Relaxed structures: H2MnPO5

In H2MnPO5, one O atom in 20 (next to 1 P) was replaced by N or S. All runs used one cell of 36 atoms, in which the atoms and the lattice relaxed.

H2MnPO5 (C2/c), spin-polarized, not the ground state, relaxed in HSE06:
{"group": "C2/c", "cell": {"a": 6.833, "b": 7.594, "c": 7.443, "beta": 111.27}, "sites": [["H", "8f", 0.0896, 0.0249, 0.7049], ["Mn", "4c", 0.25, 0.25, 0], ["O", "4e", 0, 0.1006, 0.75], ["O", "8f", 0.0424, 0.3093, 0.101], ["O", "8f", 0.1957, 0.4584, 0.8463], ["P", "4e", 0, 0.4257, 0.25]]}

H2MnPO5 (C2/c), spin-polarized, not the ground state, relaxed in PBEsol:
{"group": "C2/c", "cell": {"a": 6.762, "b": 7.639, "c": 7.39, "beta": 111.44}, "sites": [["H", "8f", 0.0936, 0.0266, 0.7044], ["Mn", "4c", 0.25, 0.25, 0], ["O", "4e", 0, 0.1033, 0.75], ["O", "8f", 0.0371, 0.3117, 0.0954], ["O", "8f", 0.201, 0.4565, 0.8435], ["P", "4e", 0, 0.4279, 0.25]]}

H2MnPO5 (C2/c), spin-polarized, not the ground state, relaxed in r2SCAN:
{"group": "C2/c", "cell": {"a": 6.861, "b": 7.563, "c": 7.392, "beta": 111.89}, "sites": [["H", "8f", 0.0881, 0.0236, 0.7033], ["Mn", "4c", 0.25, 0.25, 0], ["O", "4e", 0, 0.1, 0.75], ["O", "8f", 0.0383, 0.306, 0.0976], ["O", "8f", 0.1968, 0.4606, 0.846], ["P", "4e", 0, 0.4229, 0.25]]}

N substituting for O (next to 1 P) in H2MnPO5 (C2/c), 1 in 20, spin-polarized, not the ground state, relaxed in HSE06:
36
Lattice="-6.7617 0.0212 0.0024 0.0242 -7.5894 0.0456 0.6343 3.7521 6.8713" pbc="T T T"
Mn -1.636 -5.702 0.098
O 0.041 -2.356 0.726
O -3.333 -6.13 0.778
O -5.134 -0.286 1.045
O -1.725 -4.101 1.116
H 0.085 0.182 1.398
H -3.198 -3.555 1.619
P -4.054 0.558 1.746
O -0.671 0.737 1.708
P -0.633 -3.221 1.79
O -3.911 -2.951 1.966
H -1.394 0.14 2.012
H -4.703 -3.48 2.242
O -6.304 -4.105 2.417
O -2.973 -0.36 2.365
O -1.325 -2.358 2.821
O -4.73 1.415 2.81
Mn -3.143 -1.887 3.482
Mn -6.439 1.895 3.45
N -4.738 -1.497 4.045
O -1.359 -5.237 4.128
O -3.125 -3.482 4.54
O 0.196 0.284 4.52
H -1.441 -0.362 4.631
H -4.696 -3.964 4.9
O -2.238 -0.876 4.918
P -5.453 -0.591 5.136
O -5.423 -4.554 5.216
P -2.041 -4.368 5.18
H -2.924 -0.256 5.301
H -6.17 -3.986 5.521
O -4.368 0.302 5.817
O -0.965 -3.501 5.862
O -6.132 -1.448 6.213
O -2.745 2.323 6.166
Mn -4.446 1.896 6.84

N substituting for O (next to 1 P) in H2MnPO5 (C2/c), 1 in 20, spin-polarized, not the ground state, relaxed in PBEsol:
36
Lattice="-6.6827 0.0204 0.0386 0.0229 -7.6435 0.037 0.5911 3.7863 6.7978" pbc="T T T"
Mn -1.63 -5.734 0.092
O -3.328 -6.189 0.744
O 0.01 -2.388 0.674
O -1.757 -4.137 1.124
O -5.127 -0.303 1.08
H 0.095 0.201 1.372
H -3.145 -3.568 1.583
O -0.68 0.772 1.689
P -0.634 -3.252 1.771
P -4.021 0.55 1.753
O -3.885 -2.948 1.935
H -1.426 0.166 2.001
H -4.696 -3.495 2.222
O -2.907 -0.371 2.342
O -6.193 -4.138 2.407
O -1.302 -2.389 2.833
O -4.671 1.409 2.848
Mn -3.111 -1.906 3.448
Mn -6.383 1.911 3.449
O -1.385 -5.252 4.043
N -4.715 -1.474 3.998
O -3.159 -3.494 4.513
O 0.117 0.301 4.485
H -1.399 -0.366 4.615
H -4.632 -4.007 4.867
O -2.215 -0.904 4.906
P -2.043 -4.384 5.129
P -5.422 -0.582 5.108
O -5.385 -4.604 5.189
H -2.932 -0.272 5.287
H -6.151 -4.02 5.499
O -0.944 -3.507 5.784
O -4.309 0.317 5.771
O -2.724 2.36 6.15
O -6.078 -1.443 6.213
Mn -4.428 1.909 6.797

N substituting for O (next to 1 P) in H2MnPO5 (C2/c), 1 in 20, spin-polarized, not the ground state, relaxed in r2SCAN:
36
Lattice="-6.7743 0.0093 0.0415 0.0107 -7.5779 0.0287 0.6024 3.7621 6.7859" pbc="T T T"
Mn -1.659 -5.687 0.082
O 0.009 -2.313 0.692
O -3.376 -6.094 0.753
O -1.755 -4.067 1.081
O -5.161 -0.268 1.051
H 0.07 0.184 1.366
H -3.22 -3.55 1.569
P -4.074 0.576 1.745
O -0.685 0.738 1.694
P -0.654 -3.191 1.756
O -3.943 -2.949 1.923
H -1.406 0.134 2.002
H -4.725 -3.492 2.217
O -2.985 -0.352 2.343
O -6.328 -4.094 2.401
O -1.341 -2.342 2.809
O -4.735 1.426 2.828
Mn -3.169 -1.889 3.446
Mn -6.468 1.888 3.447
O -1.41 -5.233 4.042
N -4.785 -1.495 3.999
O -3.177 -3.486 4.495
O 0.16 0.289 4.481
H -1.47 -0.345 4.594
H -4.743 -3.952 4.848
O -2.256 -0.876 4.896
P -2.08 -4.377 5.118
P -5.491 -0.608 5.11
O -5.47 -4.546 5.168
H -2.954 -0.261 5.281
H -6.215 -3.977 5.488
O -0.999 -3.505 5.789
O -4.397 0.279 5.794
O -2.76 2.297 6.126
O -6.161 -1.48 6.188
Mn -4.483 1.894 6.794

S substituting for O (next to 1 P) in H2MnPO5 (C2/c), 1 in 20, spin-polarized, not the ground state, relaxed in HSE06:
36
Lattice="-6.9044 0.0567 0.0042 0.065 -7.6742 -0.0268 0.6261 3.8555 7.0374" pbc="T T T"
Mn -1.708 -5.726 0.056
O -6.791 -2.368 0.682
O -3.393 -6.145 0.772
O -5.19 -0.274 1.018
O -1.736 -4.122 1.087
H -3.27 -3.604 1.338
H 0.014 0.192 1.476
O -4.057 -3.076 1.619
P -0.61 -3.268 1.727
P -4.167 0.593 1.782
O -0.701 0.773 1.809
H -4.75 -3.696 1.922
H -1.452 0.205 2.094
O -6.464 -4.143 2.377
O -3.065 -0.28 2.434
O -1.282 -2.343 2.735
O -4.922 1.421 2.822
Mn 0.374 -5.715 3.514
Mn -3.004 -1.906 3.453
S -5.238 -1.688 3.895
O -1.28 -5.167 4.219
O -3.066 -3.455 4.573
O 0.167 0.506 4.785
H -4.775 -3.944 4.96
H -1.44 -0.11 5.027
O -5.472 -4.554 5.283
P -2.009 -4.33 5.268
O -2.138 -0.753 5.278
P -5.684 -0.397 5.376
H -6.204 -3.993 5.616
H -2.918 -0.233 5.576
O -4.469 0.377 5.905
O -0.971 -3.457 6.009
O -2.796 2.423 6.28
O 0.593 -1.307 6.466
Mn -4.478 1.982 7.017

S substituting for O (next to 1 P) in H2MnPO5 (C2/c), 1 in 20, spin-polarized, not the ground state, relaxed in PBEsol:
36
Lattice="-6.8141 0.055 0.0213 0.0622 -7.7126 -0.0302 0.6018 3.8782 6.973" pbc="T T T"
Mn -1.676 -5.76 0.055
O -3.367 -6.201 0.725
O -6.731 -2.386 0.663
O -5.183 -0.28 1.033
O -1.757 -4.162 1.096
H -3.222 -3.624 1.347
H 0.045 0.204 1.454
O -4.025 -3.072 1.626
P -0.613 -3.297 1.716
P -4.12 0.582 1.774
O -0.693 0.792 1.794
H -4.752 -3.687 1.935
H -1.465 0.212 2.08
O -6.341 -4.17 2.36
O -2.995 -0.3 2.402
O -1.275 -2.377 2.751
O -4.843 1.422 2.843
Mn -2.991 -1.914 3.44
Mn 0.36 -5.745 3.48
S -5.201 -1.673 3.838
O -1.3 -5.181 4.141
O -3.089 -3.464 4.56
O 0.112 0.519 4.76
H -4.664 -3.986 4.908
H -1.399 -0.137 4.968
O -5.406 -4.584 5.229
P -1.992 -4.336 5.225
O -2.124 -0.785 5.225
P -5.616 -0.389 5.34
H -2.915 -0.242 5.531
H -6.146 -3.993 5.56
O -4.382 0.4 5.844
O -0.916 -3.456 5.926
O -2.747 2.457 6.281
O -6.21 -1.244 6.471
Mn -4.439 1.998 6.966

S substituting for O (next to 1 P) in H2MnPO5 (C2/c), 1 in 20, spin-polarized, not the ground state, relaxed in r2SCAN:
36
Lattice="-6.9161 0.0482 0.03 0.0559 -7.6551 -0.0356 0.6056 3.8547 6.9685" pbc="T T T"
Mn -1.713 -5.713 0.053
O -3.422 -6.102 0.745
O -6.825 -2.335 0.689
O -5.216 -0.247 1.006
O -1.755 -4.091 1.064
H -3.283 -3.601 1.326
H 0.013 0.185 1.45
O -4.074 -3.08 1.624
P -0.627 -3.239 1.708
P -4.181 0.612 1.769
O -0.703 0.762 1.799
H -4.761 -3.71 1.928
H -1.452 0.187 2.084
O -6.484 -4.128 2.367
O -3.076 -0.272 2.406
O -1.3 -2.326 2.731
O -4.924 1.435 2.827
Mn -3.041 -1.902 3.427
Mn 0.35 -5.699 3.47
S -5.279 -1.679 3.852
O -1.329 -5.164 4.148
O -3.112 -3.456 4.548
O 0.139 0.507 4.763
H -4.809 -3.94 4.911
H -1.465 -0.104 4.97
O -5.509 -4.55 5.237
P -2.037 -4.331 5.22
O -2.16 -0.755 5.226
P -5.711 -0.41 5.355
H -2.938 -0.234 5.541
H -6.236 -3.984 5.583
O -0.984 -3.456 5.945
O -4.487 0.365 5.872
O -2.797 2.397 6.257
O -6.318 -1.271 6.462
Mn -4.507 1.983 6.968
